Relaxed structures: Sn3N4

Films of Sn3N4 with (0001) faces were cut to different thicknesses. Each has the bulk's composition, and bare surfaces. The in-plane lattice was held at the bulk's, and all atoms relaxed.

The (0001) surface of Sn3N4 (P63/m), 5.2 Å film, relaxed in PBEsol (GPAW):
21
Lattice="8.8143 0 0 -4.4071 7.6334 0 0 0 16.4351" pbc="T T F"
N 4.407 2.544 5.829
N -0.7 2.466 6.434
N 2.622 5.794 6.434
N -1.922 7.007 6.434
Sn 3.043 1.21 6.68
Sn 6.244 2.03 6.68
Sn 3.934 4.393 6.68
N 5.418 0.73 8.218
N 2.33 2.576 8.218
Sn 0.169 3.045 8.218
N 5.473 4.327 8.218
N 0 5.089 8.218
Sn -1.855 5.964 8.218
Sn 1.686 6.258 8.218
Sn 3.043 1.21 9.755
Sn 6.244 2.03 9.755
Sn 3.934 4.393 9.755
N -0.7 2.466 10.002
N 2.622 5.794 10.002
N -1.922 7.007 10.002
N 4.407 2.544 10.606

The (0001) surface of Sn3N4 (P63/m), 6.9 Å film, relaxed in PBEsol (GPAW):
28
Lattice="8.8143 0 0 -4.4071 7.6334 0 0 0 18.1527" pbc="T T F"
N 4.407 2.544 5.41
Sn 5.455 1.114 6.633
Sn 2.644 2.352 6.633
Sn 5.122 4.168 6.633
N 3.508 0.483 7.066
N 6.642 2.796 7.066
N 3.072 4.354 7.066
N 1.19 2.073 8.048
N -3.207 5.566 8.048
N 2.017 7.628 8.048
Sn -0.584 3.063 8.319
Sn 2.046 5.596 8.319
Sn -1.462 6.607 8.319
N 0 5.089 8.509
N 4.407 2.544 9.644
Sn 5.869 1.026 9.834
Sn 2.361 2.037 9.834
Sn 4.991 4.57 9.834
N 2.39 0.006 10.104
N 7.614 2.067 10.104
N 3.217 5.561 10.104
N 1.335 3.28 11.086
N -2.234 4.837 11.086
N 0.899 7.15 11.086
Sn -0.715 3.466 11.52
Sn 1.763 5.281 11.52
Sn -1.048 6.52 11.52
N 0 5.089 12.742
